Ti2NbMoO8 (Pm)

This crystal was derived from V2NbMoO8 (Pm; itself made from VO2 by substitution) by replacing V by Ti.

PBE: plane-wave DFT (VASP), gave the structure
PET-OMat-S: machine-learned potential, relaxed for itself

Computing times, on virtual CPUs of a shared server
Method | k-points | One run
PBE (VASP) | 7×11×3 | 2.7 min on 12 CPUs
PET-OMat-S | n/a | under 1 s on 1 CPU
One run is the wall time to compute the 12-atom cell from scratch, at fixed geometry with those k-points, plus any analysis of its bands, orbitals and charges, which differs between methods.

The density of states is a broadened average over interpolated bands, and can be 20% or more from the value at the Fermi level itself. In a related crystal, the spin moment per atom and density of states within 0.4 eV of E_F still moved on a denser k-mesh. PBE often misses the gap of magnetic compounds like this one. The spins were started parallel, and another order may lie lower.

The crystal is monoclinic (Pm). Its primitive cell in POSCAR format:
Ti2NbMoO8
1.0
4.772 0 -0.007
0 2.953 0
-0.0141 0 9.556
O Ti Nb Mo
8 2 1 1
Direct
0.2947 0 0.144
0.7174 0 0.3499
0.8034 0.5 0.0959
0.2197 0.5 0.3988
0.3015 0 0.6565
0.6844 0 0.8515
0.7897 0.5 0.607
0.1805 0.5 0.9012
0.995 0 0.9905
0.5017 0.5 0.7523
0.5054 0.5 0.245
0.0066 0 0.5074

Formation energy (eV/atom): PBE gives −2.620
Spin moment per atom (μB): PBE gives 0.12
Volume per atom (Å³): PBE gives 11.22, PET-OMat-S gives 11.70
Density of states within 0.4 eV of E_F (states/eV per atom): PBE gives 0.39

It has no band gap in PBE, and the states at the Fermi level are mainly Mo d and Ti d.

At 0 K, PET-OMat-S finds it unstable, with imaginary vibration at the zone centre (down to 106i cm⁻¹).